ScNbCoSi2 (C2/m)

ScNbCoSi2 was derived from ScZrCoSi2 (C2/m) by replacing Zr by Nb.

The geometry is from r2SCAN (VASP, 450 eV cutoff) under symmetry constraints. Values from PBEsol (VASP), the machine-learned potential PET-OMat-S and N12 (VASP) follow a separate relaxation.

Computing times, on virtual CPUs of a shared Intel Xeon server
Method | k-points | One run
r2SCAN (VASP) | 9×9×4 | 3 min on 16 CPUs
PBEsol (VASP) | 9×9×4 | 2.7 min on 4 CPUs
N12 (VASP) | 9×9×4 | 2.9 min on 8 CPUs
PET-OMat-S | n/a | under 1 s on 1 CPU
One run is the wall time to compute the 10-atom cell from scratch, at fixed geometry with those k-points, plus any analysis of its bands, orbitals and charges, which differs between methods.

The properties listed below are for a state with no moment on Co. N12 is a nonseparable gradient functional of the Minnesota family, fitted to molecules and solids. The density of states is a broadened average over interpolated bands, and can be 20% or more from the value at the Fermi level itself.

Formation energy (eV/atom): r2SCAN gives −0.745, PBEsol gives −0.821, PET-OMat-S gives −0.753, N12 gives −0.990
Volume per atom (Å³): r2SCAN gives 14.83, PBEsol gives 14.59, PET-OMat-S gives 15.02, N12 gives 14.53
Bulk modulus (GPa): PET-OMat-S gives 158
Density of states at E_F (states/eV per atom): r2SCAN gives 0.63, PBEsol gives 0.72, N12 gives 0.73

It has no band gap in r2SCAN, and the states at the Fermi level are mainly Co d and Nb d.

At 0 K, PET-OMat-S finds no imaginary vibration in a supercell of 40 atoms.

data_ScNbCoSi2
_symmetry_space_group_name_H-M 'C2/m'
_symmetry_Int_Tables_number 12
_cell_length_a 9.555
_cell_length_b 3.875
_cell_length_c 9.16
_cell_angle_alpha 90
_cell_angle_beta 118.98
_cell_angle_gamma 90
loop_
_atom_site_label
_atom_site_fract_x
_atom_site_fract_y
_atom_site_fract_z
Si1 0.6491 0 0.0771
Si2 0.5147 0 0.3778
Sc1 0.0042 0 0.1766
Co1 0.2772 0 0.1267
Nb1 0.186 0 0.5929